Relaxed structures: Sc2IrNi3

In Sc2IrNi3, a fraction x of the Ni atoms was replaced by Pt. Every composition used one cell of 6 atoms with 3 of these sites, and the atoms and the lattice relaxed.

Sc2IrNi3 (R-3m), relaxed in SOGGA (VASP):
{"group": "R-3m", "cell": {"a": 4.811, "c": 12.454}, "sites": [["Ir", "3a", 0, 0, 0], ["Ni", "9d", 0, 0.5, 0.5], ["Sc", "6c", 0, 0, 0.3768]]}

Sc2IrNi3 (R-3m), relaxed in HSE06 (our DFT code):
{"group": "R-3m", "cell": {"a": 4.813, "c": 12.736}, "sites": [["Ir", "3a", 0, 0, 0], ["Ni", "9d", 0, 0.5, 0.5], ["Sc", "6c", 0, 0, 0.3783]]}

Sc2IrNi2Pt (C2/m), relaxed in PBEsol (our DFT code):
{"group": "C2/m", "cell": {"a": 8.753, "b": 4.821, "c": 5.278, "beta": 126.73}, "sites": [["Ir", "2a", 0, 0, 0], ["Ni", "4f", 0.25, 0.25, 0.5], ["Pt", "2c", 0, 0, 0.5], ["Sc", "4i", 0.1203, 0.5, 0.8738]]}

Sc2IrNi2Pt (C2/m), relaxed in SOGGA (VASP):
{"group": "C2/m", "cell": {"a": 8.726, "b": 4.817, "c": 5.259, "beta": 126.67}, "sites": [["Ir", "2a", 0, 0, 0], ["Ni", "4f", 0.25, 0.25, 0.5], ["Pt", "2c", 0, 0, 0.5], ["Sc", "4i", 0.1207, 0.5, 0.8738]]}

Sc2IrNi2Pt (C2/m), relaxed in HSE06 (our DFT code):
{"group": "C2/m", "cell": {"a": 8.772, "b": 4.818, "c": 5.362, "beta": 126.9}, "sites": [["Ir", "2a", 0, 0, 0], ["Ni", "4f", 0.25, 0.25, 0.5], ["Pt", "2c", 0, 0, 0.5], ["Sc", "4i", 0.1185, 0.5, 0.8718]]}

Sc2IrNi2Pt (C2/m), relaxed in LDA (SIESTA):
{"group": "C2/m", "cell": {"a": 8.671, "b": 4.769, "c": 5.238, "beta": 126.82}, "sites": [["Ir", "2a", 0, 0, 0], ["Ni", "4f", 0.25, 0.25, 0.5], ["Pt", "2c", 0, 0, 0.5], ["Sc", "4i", 0.1195, 0.5, 0.8732]]}

Sc2IrNiPt2 (C2/m), unstable to distortion according to a learned potential, relaxed in PBEsol (our DFT code):
{"group": "C2/m", "cell": {"a": 8.455, "b": 5.252, "c": 5.012, "beta": 121.41}, "sites": [["Ir", "2a", 0, 0, 0], ["Ni", "2c", 0, 0, 0.5], ["Pt", "4f", 0.25, 0.25, 0.5], ["Sc", "4i", 0.1287, 0.5, 0.8778]]}

Sc2IrPt3 (R-3m), unstable to distortion according to a learned potential, relaxed in PBEsol (our DFT code):
{"group": "R-3m", "cell": {"a": 5.217, "c": 12.901}, "sites": [["Ir", "3a", 0, 0, 0], ["Pt", "9d", 0, 0.5, 0.5], ["Sc", "6c", 0, 0, 0.3736]]}

Sc2IrPt3 (R-3m), unstable to distortion according to a learned potential, relaxed in SOGGA (VASP):
{"group": "R-3m", "cell": {"a": 5.201, "c": 12.868}, "sites": [["Ir", "3a", 0, 0, 0], ["Pt", "9d", 0, 0.5, 0.5], ["Sc", "6c", 0, 0, 0.3737]]}

Sc2IrPt3 (R-3m), unstable to distortion according to a learned potential, relaxed in HSE06 (our DFT code):
{"group": "R-3m", "cell": {"a": 5.22, "c": 13.041}, "sites": [["Ir", "3a", 0, 0, 0], ["Pt", "9d", 0, 0.5, 0.5], ["Sc", "6c", 0, 0, 0.3732]]}

Sc2IrPt3 (R-3m), unstable to distortion according to a learned potential, relaxed in LDA (SIESTA):
{"group": "R-3m", "cell": {"a": 5.179, "c": 12.804}, "sites": [["Ir", "3a", 0, 0, 0], ["Pt", "9d", 0, 0.5, 0.5], ["Sc", "6c", 0, 0, 0.3735]]}
